Relaxed structures: SnGeSSe

The amount of Sb in SnGeSSe was varied, by putting it in place of one S atom in cells of 32 and 16 atoms. In each cell the atoms and the lattice relaxed.

SnGeSSe (Pmn21), relaxed in rev-vdW-DF2 (VASP):
{"group": "Pmn2_1", "cell": {"a": 3.946, "b": 11.219, "c": 4.347}, "sites": [["Ge", "2a", 0, 0.1232, 0.3901], ["S", "2a", 0, 0.3987, 0.0128], ["Se", "2a", 0, 0.8964, 0.4975], ["Sn", "2a", 0, 0.6316, 0.0996]]}

Sb substituting for S in SnGeSSe (Pmn21), 12.5% Sb, relaxed in rev-vdW-DF2 (VASP):
32
Lattice="0 -0.0664 8.8561 7.8987 -0.0332 4.428 0 11.1878 -0.0824" pbc="T T T"
Ge 0.012 1.435 1.641
Sb 1.975 6.888 2.36
Sn 1.975 3.965 2.916
Ge 1.975 9.733 3.677
Ge 5.941 9.763 3.778
Se 1.975 1.147 4.403
Se 5.929 1.131 4.386
S 7.887 4.438 4.435
S 3.996 4.337 4.582
Sn 7.753 7.063 4.789
Sn 3.952 6.965 4.916
Ge 3.953 1.349 6.096
Se 0.008 9.977 6.502
Se 3.942 9.977 6.502
Se 7.888 10.047 6.477
S 1.975 6.695 6.683
S 5.938 6.671 6.691
Sn 5.923 4.035 7.101
Sn 1.975 4.065 7.11
Ge 1.975 9.729 8.219
Ge 5.907 9.73 8.206
Se 1.975 1.098 8.792
Se 5.919 1.098 8.814
S 3.961 4.404 8.863
S 7.852 4.304 9.01
Sn 4.095 7.03 9.217
Sn 7.896 6.932 9.344
Ge 7.895 1.316 10.524
Ge 3.938 1.369 10.497
Se 3.961 10.014 10.905
S 5.91 6.637 11.119
Sn 5.926 4.001 11.529

Sb substituting for S in SnGeSSe (Pmn21), 25% Sb, relaxed in rev-vdW-DF2 (VASP):
16
Lattice="-3.9902 0.1475 -4.337 3.9902 0.1475 -4.337 0 -11.7143 0.3805" pbc="T T T"
S 0.044 -6.876 -8.162
Sn -0.079 -4.289 -7.827
Se -0.04 -0.898 -6.891
Ge -0.01 -10.035 -6.801
S -1.995 -4.575 -6.009
Sn -1.995 -7.246 -5.705
Sb 1.995 -4.051 -5.744
Sn 1.995 -7.395 -5.536
Ge 1.995 -1.169 -5.221
Ge -1.995 -1.12 -5.112
Se -1.995 -10.313 -4.209
Se 1.995 -10.11 -4.147
S -0.044 -7.023 -3.825
Sn 0.079 -4.436 -3.49
Se 0.04 -1.045 -2.553
Ge 0.01 -10.183 -2.464
